Relaxed structures: Rh2CuSi

In Rh2CuSi, one Si atom in 8 was replaced by Ga or In. All runs used one cell of 32 atoms, in which the atoms and the lattice relaxed.

Rh2CuSi (P4/mmm), relaxed in PBEsol:
{"group": "P4/mmm", "cell": {"a": 2.87, "c": 6.063}, "sites": [["Cu", "1c", 0.5, 0.5, 0], ["Rh", "2g", 0, 0, 0.2711], ["Si", "1d", 0.5, 0.5, 0.5]]}

Rh2CuSi (P4/mmm), relaxed in HSE06:
{"group": "P4/mmm", "cell": {"a": 2.866, "c": 6.137}, "sites": [["Cu", "1c", 0.5, 0.5, 0], ["Rh", "2g", 0, 0, 0.2764], ["Si", "1d", 0.5, 0.5, 0.5]]}

Rh2CuSi (P4/mmm), relaxed in HSEsol:
{"group": "P4/mmm", "cell": {"a": 2.85, "c": 6.05}, "sites": [["Cu", "1c", 0.5, 0.5, 0], ["Rh", "2g", 0, 0, 0.2741], ["Si", "1d", 0.5, 0.5, 0.5]]}

Ga substituting for Si in Rh2CuSi (P4/mmm), 1 in 8, relaxed in r2SCAN:
{"group": "I4/mmm", "cell": {"a": 8.173, "c": 12.133}, "sites": [["Cu", "4d", 0, 0.5, 0.25], ["Cu", "4e", 0, 0, 0.2477], ["Cu", "8f", 0.25, 0.25, 0.25], ["Ga", "2a", 0, 0, 0], ["Rh", "16n", 0, 0.2485, 0.386], ["Rh", "16n", 0, 0.2557, 0.1159], ["Si", "2b", 0, 0, 0.5], ["Si", "4c", 0, 0.5, 0], ["Si", "8h", 0.2486, 0.2486, 0]]}

Ga substituting for Si in Rh2CuSi (P4/mmm), 1 in 8, relaxed in PBEsol:
{"group": "I4/mmm", "cell": {"a": 8.155, "c": 12.069}, "sites": [["Cu", "4d", 0, 0.5, 0.25], ["Cu", "4e", 0, 0, 0.2477], ["Cu", "8f", 0.25, 0.25, 0.25], ["Ga", "2a", 0, 0, 0], ["Rh", "16n", 0, 0.2485, 0.3853], ["Rh", "16n", 0, 0.2556, 0.1165], ["Si", "2b", 0, 0, 0.5], ["Si", "4c", 0, 0.5, 0], ["Si", "8h", 0.2486, 0.2486, 0]]}

Ga substituting for Si in Rh2CuSi (P4/mmm), 1 in 8, relaxed in HSE06:
{"group": "I4/mmm", "cell": {"a": 8.149, "c": 12.208}, "sites": [["Cu", "4d", 0, 0.5, 0.25], ["Cu", "4e", 0, 0, 0.2475], ["Cu", "8f", 0.25, 0.25, 0.25], ["Ga", "2a", 0, 0, 0], ["Rh", "16n", 0, 0.2484, 0.388], ["Rh", "16n", 0, 0.2562, 0.1139], ["Si", "2b", 0, 0, 0.5], ["Si", "4c", 0, 0.5, 0], ["Si", "8h", 0.2484, 0.2484, 0]]}

Ga substituting for Si in Rh2CuSi (P4/mmm), 1 in 8, relaxed in HSEsol:
{"group": "I4/mmm", "cell": {"a": 8.1, "c": 12.038}, "sites": [["Cu", "4d", 0, 0.5, 0.25], ["Cu", "4e", 0, 0, 0.2476], ["Cu", "8f", 0.25, 0.25, 0.25], ["Ga", "2a", 0, 0, 0], ["Rh", "16n", 0, 0.2485, 0.3868], ["Rh", "16n", 0, 0.2559, 0.115], ["Si", "2b", 0, 0, 0.5], ["Si", "4c", 0, 0.5, 0], ["Si", "8h", 0.2485, 0.2485, 0]]}

In substituting for Si in Rh2CuSi (P4/mmm), 1 in 8, relaxed in r2SCAN:
{"group": "I4/mmm", "cell": {"a": 8.268, "c": 12.035}, "sites": [["Cu", "4d", 0, 0.5, 0.25], ["Cu", "4e", 0, 0, 0.2452], ["Cu", "8f", 0.25, 0.25, 0.25], ["In", "2a", 0, 0, 0], ["Rh", "16n", 0, 0.2464, 0.3852], ["Rh", "16n", 0, 0.2643, 0.1184], ["Si", "2b", 0, 0, 0.5], ["Si", "4c", 0, 0.5, 0], ["Si", "8h", 0.2496, 0.2496, 0.5]]}

In substituting for Si in Rh2CuSi (P4/mmm), 1 in 8, relaxed in PBEsol:
{"group": "I4/mmm", "cell": {"a": 8.25, "c": 11.965}, "sites": [["Cu", "4d", 0, 0.5, 0.25], ["Cu", "4e", 0, 0, 0.2451], ["Cu", "8f", 0.25, 0.25, 0.25], ["In", "2a", 0, 0, 0], ["Rh", "16n", 0, 0.2465, 0.3845], ["Rh", "16n", 0, 0.2641, 0.119], ["Si", "2b", 0, 0, 0.5], ["Si", "4c", 0, 0.5, 0], ["Si", "8h", 0.2497, 0.2497, 0.5]]}

In substituting for Si in Rh2CuSi (P4/mmm), 1 in 8, relaxed in HSE06:
{"group": "I4/mmm", "cell": {"a": 8.238, "c": 12.124}, "sites": [["Cu", "4d", 0, 0.5, 0.25], ["Cu", "4e", 0, 0, 0.2451], ["Cu", "8f", 0.25, 0.25, 0.25], ["In", "2a", 0, 0, 0], ["Rh", "16n", 0, 0.2464, 0.3874], ["Rh", "16n", 0, 0.2647, 0.1161], ["Si", "2b", 0, 0, 0.5], ["Si", "4c", 0, 0.5, 0], ["Si", "8h", 0.2498, 0.2498, 0.5]]}

In substituting for Si in Rh2CuSi (P4/mmm), 1 in 8, relaxed in HSEsol:
{"group": "I4/mmm", "cell": {"a": 8.188, "c": 11.955}, "sites": [["Cu", "4d", 0, 0.5, 0.25], ["Cu", "4e", 0, 0, 0.2451], ["Cu", "8f", 0.25, 0.25, 0.25], ["In", "2a", 0, 0, 0], ["Rh", "16n", 0, 0.2465, 0.3862], ["Rh", "16n", 0, 0.2642, 0.1173], ["Si", "2b", 0, 0, 0.5], ["Si", "4c", 0, 0.5, 0], ["Si", "8h", 0.2498, 0.2498, 0.5]]}
